Relaxed structures: Si4C3Ge

Hydrostatic pressure was applied to Si4C3Ge. The atoms and the lattice relaxed at each pressure.

Si4C3Ge (P-43m), relaxed in r2SCAN (VASP):
{"group": "P-43m", "cell": {"a": 4.66}, "sites": [["C", "3d", 0, 0, 0.5], ["Ge", "1b", 0.5, 0.5, 0.5], ["Si", "4e", 0.2281, 0.2281, 0.2281]]}

Si4C3Ge (P-43m), relaxed in MS1 (VASP):
{"group": "P-43m", "cell": {"a": 4.67}, "sites": [["C", "3d", 0, 0, 0.5], ["Ge", "1b", 0.5, 0.5, 0.5], ["Si", "4e", 0.2283, 0.2283, 0.2283]]}

Si4C3Ge (P-43m), relaxed in LAK (VASP):
{"group": "P-43m", "cell": {"a": 4.692}, "sites": [["C", "3d", 0, 0, 0.5], ["Ge", "1b", 0.5, 0.5, 0.5], ["Si", "4e", 0.2278, 0.2278, 0.2278]]}

Si4C3Ge (P-43m), at 1.5 GPa, relaxed in r2SCAN (VASP):
{"group": "P-43m", "cell": {"a": 4.646}, "sites": [["C", "3d", 0, 0, 0.5], ["Ge", "1b", 0.5, 0.5, 0.5], ["Si", "4e", 0.2279, 0.2279, 0.2279]]}

Si4C3Ge (P-43m), at 1.5 GPa, relaxed in PBEsol (VASP):
{"group": "P-43m", "cell": {"a": 4.64}, "sites": [["C", "3d", 0, 0, 0.5], ["Ge", "1b", 0.5, 0.5, 0.5], ["Si", "4e", 0.2266, 0.2266, 0.2266]]}

Si4C3Ge (P-43m), at 1.5 GPa, relaxed in MS1 (VASP):
{"group": "P-43m", "cell": {"a": 4.655}, "sites": [["C", "3d", 0, 0, 0.5], ["Ge", "1b", 0.5, 0.5, 0.5], ["Si", "4e", 0.228, 0.228, 0.228]]}

Si4C3Ge (P-43m), at 1.5 GPa, relaxed in LAK (VASP):
{"group": "P-43m", "cell": {"a": 4.677}, "sites": [["C", "3d", 0, 0, 0.5], ["Ge", "1b", 0.5, 0.5, 0.5], ["Si", "4e", 0.2275, 0.2275, 0.2275]]}

Si4C3Ge (P-43m), at 3 GPa, relaxed in r2SCAN (VASP):
{"group": "P-43m", "cell": {"a": 4.633}, "sites": [["C", "3d", 0, 0, 0.5], ["Ge", "1b", 0.5, 0.5, 0.5], ["Si", "4e", 0.2277, 0.2277, 0.2277]]}

Si4C3Ge (P-43m), at 3 GPa, relaxed in PBEsol (VASP):
{"group": "P-43m", "cell": {"a": 4.627}, "sites": [["C", "3d", 0, 0, 0.5], ["Ge", "1b", 0.5, 0.5, 0.5], ["Si", "4e", 0.2264, 0.2264, 0.2264]]}

Si4C3Ge (P-43m), at 3 GPa, relaxed in MS1 (VASP):
{"group": "P-43m", "cell": {"a": 4.641}, "sites": [["C", "3d", 0, 0, 0.5], ["Ge", "1b", 0.5, 0.5, 0.5], ["Si", "4e", 0.2278, 0.2278, 0.2278]]}

Si4C3Ge (P-43m), at 3 GPa, relaxed in LAK (VASP):
{"group": "P-43m", "cell": {"a": 4.662}, "sites": [["C", "3d", 0, 0, 0.5], ["Ge", "1b", 0.5, 0.5, 0.5], ["Si", "4e", 0.2273, 0.2273, 0.2273]]}

Si4C3Ge (P-43m), at 6 GPa, relaxed in r2SCAN (VASP):
{"group": "P-43m", "cell": {"a": 4.607}, "sites": [["C", "3d", 0, 0, 0.5], ["Ge", "1b", 0.5, 0.5, 0.5], ["Si", "4e", 0.2274, 0.2274, 0.2274]]}

Si4C3Ge (P-43m), at 6 GPa, relaxed in PBEsol (VASP):
{"group": "P-43m", "cell": {"a": 4.601}, "sites": [["C", "3d", 0, 0, 0.5], ["Ge", "1b", 0.5, 0.5, 0.5], ["Si", "4e", 0.2262, 0.2262, 0.2262]]}

Si4C3Ge (P-43m), at 6 GPa, relaxed in MS1 (VASP):
{"group": "P-43m", "cell": {"a": 4.615}, "sites": [["C", "3d", 0, 0, 0.5], ["Ge", "1b", 0.5, 0.5, 0.5], ["Si", "4e", 0.2275, 0.2275, 0.2275]]}

Si4C3Ge (P-43m), at 6 GPa, relaxed in LAK (VASP):
{"group": "P-43m", "cell": {"a": 4.635}, "sites": [["C", "3d", 0, 0, 0.5], ["Ge", "1b", 0.5, 0.5, 0.5], ["Si", "4e", 0.2268, 0.2268, 0.2268]]}
